Computed properties of Ti2Zr2SiGe (Amm2)

This crystal was derived from TiNiGe (Pnma) by replacing Ni by Zr, then making a 1 + 1 superlattice of Ge and Si (001) planes.

How was it computed?
The geometry is from PBEsol (420 eV cutoff) under symmetry constraints. Values from the machine-learned potential PET-OMAD-S and r2SCAN follow a separate relaxation.

Computing times, on virtual CPUs of a shared Intel Xeon (Granite Rapids) server
Method | k-points | One run
PBEsol | 9×9×7 | 88 s on 1 CPU
r2SCAN | 9×9×7 | 2.1 min on 1 CPU
PET-OMAD-S | n/a | under 1 s on 1 CPU
One run is the wall time to compute the 6-atom cell from scratch, at fixed geometry with those k-points, plus any analysis of its bands, orbitals and charges, which differs between methods.

The density of states is a broadened average over interpolated bands, and can be 20% or more from the value at the Fermi level itself.

Where are the atoms?
The crystal is orthorhombic (Amm2). Its primitive cell in extended XYZ format, in Å:
6
Lattice="3.8082 0 0 -1.9041 4.9738 0 0 0 5.5709" pbc="T T T"
Ti 0.952 2.502 2.813
Ti 0.952 2.502 5.544
Zr -0.952 4.412 1.393
Zr 2.856 0.529 4.178
Si -0.952 3.576 4.178
Ge 2.856 1.401 1.393

What is known of its stability?
At 0 K, PET-OMAD-S finds no imaginary vibration in a supercell of 48 atoms.

What does the calculation predict?
Property | PBEsol | PET-OMAD-S | r2SCAN
Formation energy (eV/atom) | −0.705 | −0.739 | −0.695
Volume per atom (Å³) | 17.59 | 17.61 | 18.10
Bulk modulus (GPa) | n/a | 119 | n/a
Density of states within 0.4 eV of E_F (states/eV per atom) | 1.12 | n/a | 1.07

It has no band gap in PBEsol, and the states at the Fermi level are mainly Ti d and Zr d.